HfTi4W (Cmmm)

HfTi4W was built from Ti5W (Cmmm) by replacing 20% of the Ti by Hf in an ordered pattern.

r2SCAN: meta-GGA DFT (our DFT code), gave the structure
HSE06: hybrid DFT (our DFT code), relaxed for itself
PBEsol: plane-wave DFT (our DFT code), relaxed for itself
PET-MAD-S 1.6: machine-learned potential, relaxed for itself

Computing times, on virtual CPUs of a shared AMD EPYC server
Method | k-points | One run
r2SCAN (our DFT code) | 9×9×13 | 1.7 min on 1 CPU
r2SCAN (VASP) | 9×9×13 | not given
PBEsol (our DFT code) | 9×9×13 | 62 s on 1 CPU
r2SCAN+SOC (our DFT code) | 9×9×13 | 2.2 min on 2 CPUs
r2SCAN-L (VASP) | 9×9×13 | not given
HSE06 (our DFT code) | 7×7×11 | 44 s on 8 CPUs
HISS (our DFT code) | 7×7×11 | 49 s on 8 CPUs
PET-MAD-S 1.6 | n/a | under 1 s on 1 CPU
One run is the wall time to compute the 6-atom cell from scratch, at fixed geometry with those k-points, plus any analysis of its bands, orbitals and charges, which differs between methods.

HSE06 tends to make a metal's bands too wide and its moments too large, so a GGA is often nearer to measurement. The density of states is a broadened average over interpolated bands, and can be 20% or more from the value at the Fermi level itself.

Property | Method and value
Formation energy (eV/atom) | r2SCAN gives 0.058, HSE06 gives 0.090, PBEsol gives 0.048, PET-MAD-S 1.6 gives 0.052
Volume per atom (Å³) | r2SCAN gives 17.91, HSE06 gives 17.95, PBEsol gives 17.33, PET-MAD-S 1.6 gives 18.01
Bulk modulus (GPa) | PET-MAD-S 1.6 gives 113
Density of states within 0.4 eV of E_F (states/eV per atom) | r2SCAN gives 1.27, HSE06 gives 0.83, PBEsol gives 1.44

It has no band gap in r2SCAN, and the states at the Fermi level are mainly Ti d. It has none in HSE06 or HISS either.

At 0 K, PET-MAD-S 1.6 finds no imaginary vibration in a supercell of 24 atoms. In r2SCAN it is unstable against its elements.

The crystal is orthorhombic (Cmmm). Its primitive cell in POSCAR format:
HfTi4W
1.0
2.3383 -7.1769 0
2.3383 7.1769 0
0 0 3.2026
Hf Ti W
1 4 1
Direct
0 0 0
0.6457 0.3543 0
0.3543 0.6457 0
0.8167 0.1833 0.5
0.1833 0.8167 0.5
0.5 0.5 0.5